Relaxed structures: Cu2O

In Cu2O, one O atom in 8 was replaced by N or F. All runs used one cell of 24 atoms, in which the atoms and the lattice relaxed.

N substituting for O in Cu2O (Pn-3m), 1 in 8, relaxed in PBEsol (Quantum ESPRESSO):
{"group": "I-43m", "cell": {"a": 8.432}, "sites": [["Cu", "8c", 0.1225, 0.1225, 0.8775], ["Cu", "24g", 0.1249, 0.1249, 0.374], ["N", "2a", 0, 0, 0], ["O", "6b", 0, 0, 0.5], ["O", "8c", 0.2488, 0.2488, 0.7512]]}

F substituting for O in Cu2O (Pn-3m), 1 in 8, relaxed in PBEsol (Quantum ESPRESSO):
{"group": "I-43m", "cell": {"a": 8.524}, "sites": [["Cu", "8c", 0.1346, 0.1346, 0.8654], ["Cu", "24g", 0.1147, 0.1147, 0.3602], ["F", "2a", 0, 0, 0], ["O", "6b", 0, 0, 0.5], ["O", "8c", 0.2396, 0.2396, 0.2396]]}
